Computed properties of OsBC (P-6m2)

This crystal was built from FeBC (P-6m2; itself made from MgB2 by substitution) by replacing Fe by Co, then replacing Co by Os.

The geometry is from PBE (VASP, 520 eV cutoff) under symmetry constraints. Values from the machine-learned potential PET-OMat-S follow a separate relaxation.

Computing times, on virtual CPUs of a shared server
Method | k-points | One run
PBE (VASP) | 16×16×11 | not given
r2SCAN (GPAW) | 16×16×11 | 3.1 min on 2 CPUs
PET-OMat-S | n/a | under 1 s on 1 CPU
One run is the wall time to compute the 3-atom cell from scratch, at fixed geometry with those k-points, plus any analysis of its bands, orbitals and charges, which differs between methods.

The cell's proportions changed by 25% as it relaxed. A machine-learned potential finds that this structure, once disturbed, distorts and gains at least 476 meV per atom. The density of states is a broadened average over interpolated bands, and can be 20% or more from the value at the Fermi level itself. The formation energy's elemental references include diamond-cubic C. The Fermi velocity is from interpolated bands, which at times puts it 10 to 20% too low.

Hexagonal, P-6m2 (No. 187), with a = 2.709 Å, c = 4.459 Å
B 1f (2/3, 1/3, 1/2)
C 1d (1/3, 2/3, 1/2)
Os 1a (0, 0, 0)

At 0 K, PBE finds it unstable, with imaginary vibration at the zone centre (down to 217i cm⁻¹). In PBE it is unstable against its elements.

Formation energy (eV/atom): PBE gives 0.817, PET-OMat-S gives 0.836
Volume per atom (Å³): PBE gives 9.45, PET-OMat-S gives 9.53
Density of states at E_F (states/eV per atom): PBE gives 0.67
Highest phonon at Γ (cm⁻¹): PBE gives 1189, PET-OMat-S gives 1175
Mean Fermi velocity (10⁵ m/s): PBE gives 5.3

It has no band gap in PBE, and the states at the Fermi level are mainly Os d.